Crystal record: Nb5Te2S2 (C2/m)

Nb5Te2S2 was built from Nb5Se2S2 (C2/m) by replacing Se by Te.

Method
The geometry is from PBEsol (VASP, 450 eV cutoff) under symmetry constraints. Single-point runs followed with LAK (VASP). Values from the machine-learned potential PET-OMat-S follow a separate relaxation.

Computing times, on virtual CPUs of a shared server
Method | k-points | One run
PBEsol (VASP) | 10×10×10 | 2.5 min on 12 CPUs
LAK (VASP) | 10×10×10 | 5.5 min on 12 CPUs
PET-OMat-S | n/a | under 1 s on 1 CPU
One run is the wall time to compute the 9-atom cell from scratch, at fixed geometry with those k-points, plus any analysis of its bands, orbitals and charges, which differs between methods.

The density of states is a broadened average over interpolated bands, and can be 20% or more from the value at the Fermi level itself. The formation energy's elemental references include the S8 molecule.

Properties
Property | PBEsol | PET-OMat-S | LAK
Formation energy (eV/atom) | −0.734 | −0.642 | n/a
Volume per atom (Å³) | 18.53 | 19.47 | n/a
Bulk modulus (GPa) | n/a | 106 | n/a
Density of states within 0.4 eV of E_F (states/eV per atom) | 0.57 | n/a | 0.50

It has no band gap in PBEsol, and the states at the Fermi level are mainly Nb d.

Stability
At 0 K, PET-OMat-S finds no imaginary vibration in a supercell of 18 atoms.

Structure
{"space_group": "C2/m (No. 12)", "abc_angstrom": [13.623, 3.434, 9.463], "angles": [90, 131.12, 90], "sites": [["S", "4i", 0.2533, 0, 0.1918], ["Te", "4i", 0.0496, 0, 0.3665], ["Nb", "2a", 0, 0, 0], ["Nb", "4i", 0.3683, 0, 0.0704], ["Nb", "4i", 0.3103, 0, 0.687]]}